Relaxed structures: Pb2ZnO3

The amount of In in Pb2ZnO3 was varied, by putting it in place of one Pb atom (site 3 of 4) in cells of 24 and 12 atoms. In each cell the atoms and the lattice relaxed.

In substituting for Pb (site 3 of 4) in Pb2ZnO3 (P4mm), 12.5% In, spin-polarized, relaxed in rev-vdW-DF2 (VASP):
{"group": "I4mm", "cell": {"a": 5.663, "c": 26.682}, "sites": [["In", "2a", 0, 0, 0.3104], ["O", "8c", 0.2493, 0.2493, 0.6627], ["O", "8c", 0.2497, 0.2497, 0.3474], ["O", "8c", 0.25, 0.25, 0.0055], ["Pb", "2a", 0, 0, 0.1167], ["Pb", "2a", 0, 0, 0.4593], ["Pb", "2a", 0, 0, 0.6164], ["Pb", "2a", 0, 0, 0.8005], ["Pb", "2a", 0, 0, 0.9588], ["Pb", "4b", 0, 0.5, 0.2071], ["Zn", "4b", 0, 0.5, 0.0199], ["Zn", "4b", 0, 0.5, 0.3608]]}

In substituting for Pb (site 3 of 4) in Pb2ZnO3 (P4mm), 25% In, spin-polarized, relaxed in rev-vdW-DF2 (VASP):
12
Lattice="3.9998 0 0 0 3.9998 0 0 0 13.312" pbc="T T T"
O 2 0 0.152
O 0 2 0.152
Zn 0 0 0.541
Pb 2 2 3.131
O 2 0 4.356
O 0 2 4.356
Pb 0 0 5.552
In 2 2 8.184
O 2 0 9.186
O 0 2 9.186
Zn 0 0 9.539
Pb 2 2 12.226
